Computed properties of Mo6Ir3Pt (P-6m2)

Mo6Ir3Pt was modelled from Ru6Ir3Pt (P-6m2; itself made from Ru by substitution) by replacing Ru by Mo.

How was it computed?
We optimised the atoms and lattice with plane-wave PBEsol, keeping the symmetry. For comparison we relaxed it with the machine-learned potential PET-OMAD-S.

Computing times, on virtual CPUs of a shared Intel Xeon (Granite Rapids) server
Method | k-points | One run
PBEsol | 13×13×2 | 2.7 min on 1 CPU
r2SCAN+SOC | 13×13×2 | 11 min on 2 CPUs
PET-OMAD-S | n/a | under 1 s on 1 CPU
One run is the wall time to compute the 10-atom cell from scratch, at fixed geometry with those k-points, plus any analysis of its bands, orbitals and charges, which differs between methods.

A machine-learned potential finds that this structure, once disturbed, distorts and gains at least 48 meV per atom. The density of states is a broadened average over interpolated bands, and can be 20% or more from the value at the Fermi level itself.

Where are the atoms?
Hexagonal, P-6m2 (No. 187), with a = 2.743 Å, c = 23.056 Å
Mo 2i (2/3, 1/3, 0.1931), 2g (0, 0, 0.2994), 2i (2/3, 1/3, 0.4039)
Ir 2g (0, 0, 0.1017), 1b (0, 0, 1/2)
Pt 1e (2/3, 1/3, 0)

What does the calculation predict?
Property | PBEsol | PET-OMAD-S
Formation energy (eV/atom) | 0.061 | 0.061
Volume per atom (Å³) | 15.02 | 14.99
Density of states at E_F (states/eV per atom) | 1.00 | n/a

It has no band gap in PBEsol, and the states at the Fermi level are mainly Mo d and Ir d.

What is known of its stability?
At 0 K, PET-OMAD-S finds it unstable, with imaginary vibration at the zone centre (down to 34i cm⁻¹). In PBEsol it is unstable against its elements.